Relaxed structures: Cs3Rb3Cl3IBr2

Films of Cs3Rb3Cl3IBr2 were cut with (010) or (100) faces. Each has the bulk's composition, and bare surfaces. Indices refer to the conventional cell of the ordered crystal (Cmm2). On the tetragonal axes of the simpler crystal in which I and Br aren't told apart, (010) is of the type {110} and (100) is of the type {110}. The in-plane lattice was held at the bulk's, and all atoms relaxed.

The (010) surface of Cs3Rb3Cl3IBr2 (Cmm2), 8.7 Å film, relaxed in PBEsol:
12
Lattice="8.2796 0 0 0 5.8155 0 0 0 18.9791" pbc="T T F"
Cs 0.086 0 6.49
Br 6.15 2.908 6.498
Rb 4.024 0 6.667
Cl 2.15 2.908 6.697
Cl 2.132 0 9.49
I 6.152 0 9.49
Cs 0.158 2.908 9.49
Rb 3.998 2.908 9.49
Rb 4.024 0 12.312
Cl 2.15 2.908 12.282
Cs 0.086 0 12.489
Br 6.15 2.908 12.481

The (100) surface of Cs3Rb3Cl3IBr2 (Cmm2), 8.7 Å film, relaxed in PBEsol:
36
Lattice="17.4745 0 0 0 8.2796 0 0 0 18.8156" pbc="T T F"
I 0 6.108 6.156
Cs 8.737 0.094 6.434
Cs 2.974 0.119 6.504
Cs 14.501 0.119 6.504
Br 5.83 6.148 6.473
Br 11.645 6.148 6.473
Cl 5.857 2.155 6.647
Cl 11.618 2.155 6.647
Rb 8.737 4.006 6.609
Cl 0 2.109 6.738
Rb 3.011 4.066 6.688
Rb 14.464 4.066 6.688
Cs 0 0.045 9.408
Cs 5.785 0.1 9.408
Cs 11.69 0.1 9.408
Cl 2.952 2.147 9.408
Cl 8.737 2.108 9.408
Cl 14.522 2.147 9.408
Rb 0 4.011 9.408
Rb 5.805 4.037 9.408
Rb 11.67 4.037 9.408
I 8.737 6.148 9.408
Br 2.887 6.155 9.408
Br 14.588 6.155 9.408
Cl 0 2.109 12.077
Rb 3.011 4.066 12.128
Rb 14.464 4.066 12.128
Cl 5.857 2.155 12.169
Cl 11.618 2.155 12.169
Rb 8.737 4.006 12.207
Cs 2.974 0.119 12.311
Cs 14.501 0.119 12.311
Br 5.83 6.148 12.342
Br 11.645 6.148 12.342
Cs 8.737 0.094 12.381
I 0 6.108 12.66
